Relaxed structures: GaAlNAs

In GaAlNAs, every As atom was replaced by P or Sb. Each began in the structure of GaAlNAs, and the atoms and the lattice relaxed within its symmetry.

GaAlNP (P3m1), relaxed in PBE (VASP):
{"group": "P3m1", "cell": {"a": 3.533, "c": 17.478}, "sites": [["Al", "1a", 0, 0, 0.0241], ["Al", "1a", 0, 0, 0.3545], ["Al", "1b", "1/3", "2/3", 0.1612], ["Ga", "1a", 0, 0, 0.6394], ["Ga", "1b", "1/3", "2/3", 0.4953], ["Ga", "1b", "1/3", "2/3", 0.8323], ["N", "1a", 0, 0, 0.1327], ["N", "1a", 0, 0, 0.4635], ["N", "1b", "1/3", "2/3", 0.6079], ["P", "1a", 0, 0, 0.7761], ["P", "1b", "1/3", "2/3", 0.2965], ["P", "1b", "1/3", "2/3", 0.9665]]}

GaAlNSb (P3m1), unstable to distortion according to a learned potential, relaxed in PBE (VASP):
{"group": "P3m1", "cell": {"a": 3.156, "c": 25.653}, "sites": [["Al", "1a", 0, 0, 0.0682], ["Al", "1a", 0, 0, 0.4033], ["Al", "1b", "1/3", "2/3", 0.1667], ["Ga", "1a", 0, 0, 0.6088], ["Ga", "1b", "1/3", "2/3", 0.5047], ["Ga", "1b", "1/3", "2/3", 0.845], ["N", "1a", 0, 0, 0.1441], ["N", "1a", 0, 0, 0.4779], ["N", "1b", "1/3", "2/3", 0.5812], ["Sb", "1a", 0, 0, 0.7154], ["Sb", "1b", "1/3", "2/3", 0.2754], ["Sb", "1b", "1/3", "2/3", 0.9593]]}

GaAlNP (P3m1), held on the lattice of GaAlNAs, relaxed in PBE (VASP):
{"group": "P3m1", "cell": {"a": 3.609, "c": 18.008}, "sites": [["Al", "1a", 0, 0, 0.0242], ["Al", "1a", 0, 0, 0.3542], ["Al", "1b", "1/3", "2/3", 0.1617], ["Ga", "1a", 0, 0, 0.6397], ["Ga", "1b", "1/3", "2/3", 0.4955], ["Ga", "1b", "1/3", "2/3", 0.8326], ["N", "1a", 0, 0, 0.1315], ["N", "1a", 0, 0, 0.4618], ["N", "1b", "1/3", "2/3", 0.6068], ["P", "1a", 0, 0, 0.7774], ["P", "1b", "1/3", "2/3", 0.297], ["P", "1b", "1/3", "2/3", 0.9676]]}
